Monoclinic Hf3TaTi4Si8 from first principles

Hf3TaTi4Si8 was derived from Hf3ZrTi4Si8 (Pm; itself made from TiSi by substitution) by replacing Zr by Ta.

How was it computed?
PBEsol: plane-wave DFT, gave the structure
PET-OMat-S: machine-learned potential, relaxed for itself

Computing times, on virtual CPUs of a shared Intel Xeon (Granite Rapids) server
Method | k-points | One run
PBEsol | 5×8×3 | 3.5 min on 2 CPUs
r2SCAN+SOC | 5×8×3 | 23 min on 4 CPUs
PET-OMat-S | n/a | under 1 s on 1 CPU
One run is the wall time to compute the 16-atom cell from scratch, at fixed geometry with those k-points, plus any analysis of its bands, orbitals and charges, which differs between methods.

The density of states is a broadened average over interpolated bands, and can be 20% or more from the value at the Fermi level itself. A review of the runs doubts the density of states, as the average over energy may be far from the value at the Fermi level itself, and can even change the other way.

Where are the atoms?
The crystal is monoclinic (Pm). Its primitive cell in extended XYZ format, in Å:
16
Lattice="-6.606 0 -0.0135 0 3.6842 0 -0.0203 0 -10.1101" pbc="T T T"
Si -3.105 0 -5.872
Si -3.581 1.842 -9.32
Si -0.282 1.842 -8.369
Si -6.285 0 -6.945
Si -2.951 0 -0.635
Si -3.665 1.842 -4.409
Si -0.282 1.842 -3.196
Si -6.355 0 -1.739
Ti -2.115 0 -8.231
Ti -4.512 1.842 -6.959
Ti -5.415 0 -9.464
Ti -1.155 1.842 -0.64
Ta -5.498 0 -4.441
Hf -1.173 1.842 -5.721
Hf -2.183 0 -3.187
Hf -4.453 1.842 -1.859

What does the calculation predict?
Property | PBEsol | PET-OMat-S
Formation energy (eV/atom) | −0.823 | −0.741
Volume per atom (Å³) | 15.38 | 15.83
Bulk modulus (GPa) | n/a | 153
Density of states within 0.4 eV of E_F (states/eV per atom) | 0.37 | n/a

It has no band gap in PBEsol, and the states at the Fermi level are mainly Ti d and Hf d.

What is known of its stability?
At 0 K, PET-OMat-S finds no imaginary vibration in a supercell of 64 atoms.